Relaxed structures: PtPd2NiSi4

In PtPd2NiSi4, every Pd atom was replaced by Co, Ag, Ir or Au. Each began in the structure of PtPd2NiSi4, and the atoms and the lattice relaxed within its symmetry.

PtPd2NiSi4 (Pm), relaxed in r2SCAN+rVV10 (VASP):
{"group": "Pm", "cell": {"a": 5.465, "b": 3.484, "c": 5.922, "beta": 90.27}, "sites": [["Ni", "1a", 0.0043, 0, 0.8038], ["Pd", "1a", 0.5047, 0, 0.6947], ["Pd", "1b", 0.4997, 0.5, 0.3103], ["Pt", "1b", 0.9963, 0.5, 0.1846], ["Si", "1a", 0.1651, 0, 0.4338], ["Si", "1a", 0.6876, 0, 0.0711], ["Si", "1b", 0.307, 0.5, 0.9107], ["Si", "1b", 0.8354, 0.5, 0.591]]}

PtCo2NiSi4 (Pm), relaxed in PBE (VASP):
{"group": "Pm", "cell": {"a": 5.214, "b": 3.356, "c": 5.841, "beta": 90.57}, "sites": [["Co", "1a", 0.5084, 0, 0.303], ["Co", "1b", 0.4959, 0.5, 0.6951], ["Ni", "1a", 0.0045, 0, 0.1999], ["Pt", "1b", 0.9955, 0.5, 0.8055], ["Si", "1a", 0.2032, 0, 0.5678], ["Si", "1a", 0.6601, 0, 0.9288], ["Si", "1b", 0.3323, 0.5, 0.0881], ["Si", "1b", 0.8, 0.5, 0.4118]]}

PtIr2NiSi4 (Pm), relaxed in PBE (VASP):
{"group": "Pm", "cell": {"a": 5.368, "b": 3.525, "c": 6.047, "beta": 90.43}, "sites": [["Ir", "1a", 0.502, 0, 0.2972], ["Ir", "1b", 0.4998, 0.5, 0.6973], ["Ni", "1a", 0.0017, 0, 0.2069], ["Pt", "1b", 0.9978, 0.5, 0.807], ["Si", "1a", 0.1862, 0, 0.5741], ["Si", "1a", 0.6729, 0, 0.927], ["Si", "1b", 0.3256, 0.5, 0.0807], ["Si", "1b", 0.814, 0.5, 0.4098]]}

PtAu2NiSi4 (Pm), relaxed in r2SCAN+rVV10 (VASP):
{"group": "Pm", "cell": {"a": 5.184, "b": 3.686, "c": 6.742, "beta": 90.7}, "sites": [["Au", "1a", 0.4962, 0, 0.2257], ["Au", "1b", 0.4966, 0.5, 0.6613], ["Ni", "1a", 0.9993, 0, 0.2704], ["Pt", "1b", 0.9991, 0.5, 0.7838], ["Si", "1a", 0.1828, 0, 0.5722], ["Si", "1a", 0.8099, 0, 0.9557], ["Si", "1b", 0.1762, 0.5, 0.1134], ["Si", "1b", 0.84, 0.5, 0.4175]]}

PtAg2NiSi4 (Pm), held on the lattice of PtPd2NiSi4, relaxed in PBE (VASP):
{"group": "Pm", "cell": {"a": 5.519, "b": 3.503, "c": 5.985, "beta": 90.27}, "sites": [["Ag", "1a", 0.5135, 0, 0.6813], ["Ag", "1b", 0.4917, 0.5, 0.3163], ["Ni", "1a", 0.0122, 0, 0.8089], ["Pt", "1b", 0.9898, 0.5, 0.1862], ["Si", "1a", 0.1421, 0, 0.4353], ["Si", "1a", 0.6947, 0, 0.0634], ["Si", "1b", 0.2951, 0.5, 0.9113], ["Si", "1b", 0.8609, 0.5, 0.5972]]}
